Computed properties of FeCoSi (P-3m1)

The starting structure is that of Fe2Si (P-3m1), with half of the Fe replaced by Co in one ordered arrangement.

The geometry is from PBE (VASP, 450 eV cutoff) under symmetry constraints. Values from the machine-learned potential PET-OMat-S follow a separate relaxation.

Computing times, on virtual CPUs of a shared server
Method | k-points | One run
PBE (VASP) | 12×12×8 | 3.1 min on 4 CPUs
PET-OMat-S | n/a | under 1 s on 1 CPU
One run is the wall time to compute the 6-atom cell from scratch, at fixed geometry with those k-points, plus any analysis of its bands, orbitals and charges, which differs between methods.

The density of states is a broadened average over interpolated bands, and can be 20% or more from the value at the Fermi level itself. The orbitals' densities at the program's own Fermi level add up to more than the PBE density of states. Two such values in three are over 10% too low, and some by half. Bulk FeCoSi was computed with parallel spins. At its relaxed geometry under PBE, one antiparallel start ends about 60 meV per magnetic atom higher, and no other order was tried.

The crystal is trigonal (P-3m1). Its primitive cell in fractional coordinates:
a, b, c = 3.945, 3.945, 4.867 Å; α, β, γ = 90°, 90°, 120°
Si 0.6667 0.3333 0.8195
Si 0.3333 0.6667 0.1805
Fe 0 0 0.5
Fe 0 0 0
Co 0.3333 0.6667 0.6756
Co 0.6667 0.3333 0.3244

Formation energy (eV/atom): PBE gives −0.403, PET-OMat-S gives −0.416
Spin moment per atom (μB): PBE gives 0.96
Volume per atom (Å³): PBE gives 10.94, PET-OMat-S gives 10.89
Bulk modulus (GPa): PET-OMat-S gives 196
Density of states at E_F (states/eV per atom): PBE gives 0.53

It has no band gap in PBE, and the states at the Fermi level are mainly Fe d and Co d.

A sample of this composition has been made, with a cell that fits Pnma (Landrum et al., 1998).

At 0 K, PET-OMat-S finds no imaginary vibration in a supercell of 48 atoms.